Relaxed structures: GaAlNP

In GaAlNP, one Ga atom in 8 (next to 4 N) was replaced by Si, Ge or Sn. All runs used one cell of 32 atoms, in which the atoms and the lattice relaxed.

GaAlNP (P3m1), relaxed in PBEsol (VASP):
{"group": "P3m1", "cell": {"a": 3.513, "c": 11.613}, "sites": [["Al", "1a", 0, 0, 0.7533], ["Al", "1c", "2/3", "1/3", 0.0422], ["Ga", "1a", 0, 0, 0.2521], ["Ga", "1c", "2/3", "1/3", 0.4659], ["N", "1a", 0, 0, 0.4188], ["N", "1c", "2/3", "1/3", 0.2052], ["P", "1a", 0, 0, 0.9549], ["P", "1c", "2/3", "1/3", 0.6677]]}

Si substituting for Ga (next to 4 N) in GaAlNP (P3m1), 1 in 8, relaxed in PBEsol (VASP):
{"group": "P3", "cell": {"a": 7.278, "c": 11.369}, "sites": [["Al", "1a", 0, 0, 0.0306], ["Al", "1c", "2/3", "1/3", 0.7348], ["Al", "3d", 0.1685, 0.3398, 0.7559], ["Al", "3d", 0.4975, 0.476, 0.0416], ["Ga", "1a", 0, 0, 0.4776], ["Ga", "3d", 0.0041, 0.4923, 0.4586], ["Ga", "3d", 0.0706, 0.7911, 0.2585], ["N", "1a", 0, 0, 0.1988], ["N", "1c", "2/3", "1/3", 0.4099], ["N", "3d", 0.159, 0.8298, 0.4172], ["N", "3d", 0.4883, 0.4122, 0.2009], ["P", "1a", 0, 0, 0.6841], ["P", "1c", "2/3", "1/3", 0.9378], ["P", "3d", 0.006, 0.5032, 0.666], ["P", "3d", 0.1607, 0.3432, 0.9655], ["Si", "1c", "2/3", "1/3", 0.2528]]}

Ge substituting for Ga (next to 4 N) in GaAlNP (P3m1), 1 in 8, relaxed in PBEsol (VASP):
{"group": "P3m1", "cell": {"a": 7.077, "c": 11.566}, "sites": [["Al", "1a", 0, 0, 0.7514], ["Al", "1b", "1/3", "2/3", 0.0411], ["Al", "3d", 0.3312, 0.1656, 0.042], ["Al", "3d", 0.5004, 0.0007, 0.7531], ["Ga", "1b", "1/3", "2/3", 0.4673], ["Ga", "3d", 0.005, 0.5025, 0.2517], ["Ga", "3d", 0.3385, 0.1692, 0.4652], ["Ge", "1a", 0, 0, 0.2509], ["N", "1a", 0, 0, 0.4153], ["N", "1b", "1/3", "2/3", 0.205], ["N", "3d", 0.3229, 0.1615, 0.2066], ["N", "3d", 0.5001, 0.0003, 0.4189], ["P", "1a", 0, 0, 0.9537], ["P", "1b", "1/3", "2/3", 0.67], ["P", "3d", 0.3335, 0.1667, 0.6678], ["P", "3d", 0.5006, 0.0012, 0.9566]]}

Sn substituting for Ga (next to 4 N) in GaAlNP (P3m1), 1 in 8, relaxed in PBEsol (VASP):
{"group": "P3m1", "cell": {"a": 7.112, "c": 11.637}, "sites": [["Al", "1a", 0, 0, 0.7573], ["Al", "1b", "1/3", "2/3", 0.0441], ["Al", "3d", 0.002, 0.501, 0.751], ["Al", "3d", 0.3428, 0.1714, 0.0378], ["Ga", "1b", "1/3", "2/3", 0.4648], ["Ga", "3d", 0.3375, 0.1687, 0.4694], ["Ga", "3d", 0.5014, 0.0029, 0.2533], ["N", "1a", 0, 0, 0.4241], ["N", "1b", "1/3", "2/3", 0.2066], ["N", "3d", 0.3528, 0.1764, 0.2014], ["N", "3d", 0.5005, 0.001, 0.4201], ["P", "1a", 0, 0, 0.962], ["P", "1b", "1/3", "2/3", 0.6664], ["P", "3d", 0.0053, 0.5026, 0.9527], ["P", "3d", 0.3313, 0.1656, 0.6712], ["Sn", "1a", 0, 0, 0.2438]]}
